Relaxed structures: Y3Sc4N7

The Sc and Y atoms of Y3Sc4N7 were arranged in different patterns on the sites that they share. All patterns used one cell of 14 atoms with 7 of these sites, and the atoms and the lattice relaxed.

Y3Sc4N7 (C2/m), C2/m order with 48% unlike pairs, relaxed in r2SCAN (VASP):
{"group": "C2/m", "cell": {"a": 14.444, "b": 3.315, "c": 8.106, "beta": 111.89}, "sites": [["N", "2c", 0, 0, 0.5], ["N", "4i", 0.0786, 0.5, 0.222], ["N", "4i", 0.1497, 0, 0.9383], ["N", "4i", 0.2176, 0.5, 0.6395], ["Sc", "4i", 0.1478, 0, 0.4271], ["Sc", "4i", 0.2147, 0.5, 0.1442], ["Y", "2a", 0, 0, 0], ["Y", "4i", 0.0737, 0.5, 0.7126]]}

Y3Sc4N7 (C2/m), C2/m order with 48% unlike pairs, relaxed in PBE (Quantum ESPRESSO):
{"group": "C2/m", "cell": {"a": 14.458, "b": 3.319, "c": 8.115, "beta": 111.89}, "sites": [["N", "2c", 0, 0, 0.5], ["N", "4i", 0.0789, 0.5, 0.2221], ["N", "4i", 0.1499, 0, 0.9384], ["N", "4i", 0.2177, 0.5, 0.6393], ["Sc", "4i", 0.148, 0, 0.427], ["Sc", "4i", 0.2147, 0.5, 0.1441], ["Y", "2a", 0, 0, 0], ["Y", "4i", 0.0737, 0.5, 0.7126]]}

Y3Sc4N7 (C2/m), C2/m order with 52% unlike pairs, relaxed in r2SCAN (VASP):
{"group": "C2/m", "cell": {"a": 14.432, "b": 3.318, "c": 8.142, "beta": 112.08}, "sites": [["N", "2c", 0, 0, 0.5], ["N", "4i", 0.0707, 0.5, 0.2165], ["N", "4i", 0.1461, 0, 0.9244], ["N", "4i", 0.2145, 0.5, 0.6597], ["Sc", "4i", 0.0743, 0.5, 0.7169], ["Sc", "4i", 0.218, 0.5, 0.1388], ["Y", "2a", 0, 0, 0], ["Y", "4i", 0.1415, 0, 0.4297]]}

Y3Sc4N7 (C2/m), C2/m order with 52% unlike pairs, relaxed in PBE (Quantum ESPRESSO):
{"group": "C2/m", "cell": {"a": 14.449, "b": 3.322, "c": 8.152, "beta": 112.09}, "sites": [["N", "2c", 0, 0, 0.5], ["N", "4i", 0.0704, 0.5, 0.2166], ["N", "4i", 0.1463, 0, 0.9244], ["N", "4i", 0.2144, 0.5, 0.6601], ["Sc", "4i", 0.0744, 0.5, 0.7171], ["Sc", "4i", 0.2183, 0.5, 0.1388], ["Y", "2a", 0, 0, 0], ["Y", "4i", 0.1414, 0, 0.4298]]}

Y3Sc4N7 (Cm), relaxed in r2SCAN (VASP):
{"group": "Cm", "cell": {"a": 14.45, "b": 3.311, "c": 8.126, "beta": 112.06}, "sites": [["N", "2a", 0.0106, 0, 0.5235], ["N", "2a", 0.0852, 0.5, 0.2308], ["N", "2a", 0.15, 0, 0.9401], ["N", "2a", 0.2184, 0.5, 0.6404], ["N", "2a", 0.2896, 0, 0.3692], ["N", "2a", 0.3608, 0.5, 0.0851], ["N", "2a", 0.4348, 0, 0.7808], ["Sc", "2a", 0.0762, 0.5, 0.7198], ["Sc", "2a", 0.1539, 0, 0.4388], ["Sc", "2a", 0.2211, 0.5, 0.1566], ["Sc", "2a", 0.3629, 0.5, 0.5798], ["Y", "2a", 0.0094, 0, 0.0081], ["Y", "2a", 0.2887, 0, 0.8623], ["Y", "2a", 0.4366, 0, 0.3028]]}

Y3Sc4N7 (Cm), relaxed in PBE (Quantum ESPRESSO):
{"group": "Cm", "cell": {"a": 14.468, "b": 3.315, "c": 8.136, "beta": 112.07}, "sites": [["N", "2a", 0.0106, 0, 0.524], ["N", "2a", 0.0855, 0.5, 0.2309], ["N", "2a", 0.1501, 0, 0.9402], ["N", "2a", 0.2184, 0.5, 0.64], ["N", "2a", 0.2895, 0, 0.3693], ["N", "2a", 0.3606, 0.5, 0.0852], ["N", "2a", 0.4349, 0, 0.7806], ["Sc", "2a", 0.0759, 0.5, 0.7196], ["Sc", "2a", 0.1542, 0, 0.4386], ["Sc", "2a", 0.2211, 0.5, 0.1565], ["Sc", "2a", 0.3629, 0.5, 0.5798], ["Y", "2a", 0.0095, 0, 0.0082], ["Y", "2a", 0.2886, 0, 0.8621], ["Y", "2a", 0.4365, 0, 0.3029]]}

Y3Sc4N7 (C2/m), C2/m order with 43% unlike pairs, relaxed in r2SCAN (VASP):
{"group": "C2/m", "cell": {"a": 14.482, "b": 3.303, "c": 8.119, "beta": 112.11}, "sites": [["N", "2a", 0, 0, 0], ["N", "4i", 0.0715, 0.5, 0.7279], ["N", "4i", 0.1392, 0, 0.4173], ["N", "4i", 0.2096, 0.5, 0.1323], ["Sc", "4i", 0.0681, 0.5, 0.2073], ["Sc", "4i", 0.1409, 0, 0.9331], ["Y", "2c", 0, 0, 0.5], ["Y", "4i", 0.2166, 0.5, 0.6499]]}

Y3Sc4N7 (C2/m), C2/m order with 43% unlike pairs, relaxed in PBE (Quantum ESPRESSO):
{"group": "C2/m", "cell": {"a": 14.504, "b": 3.306, "c": 8.127, "beta": 112.12}, "sites": [["N", "2a", 0, 0, 0], ["N", "4i", 0.0714, 0.5, 0.7282], ["N", "4i", 0.1392, 0, 0.4171], ["N", "4i", 0.2092, 0.5, 0.132], ["Sc", "4i", 0.0682, 0.5, 0.2073], ["Sc", "4i", 0.1406, 0, 0.9332], ["Y", "2c", 0, 0, 0.5], ["Y", "4i", 0.2167, 0.5, 0.6502]]}
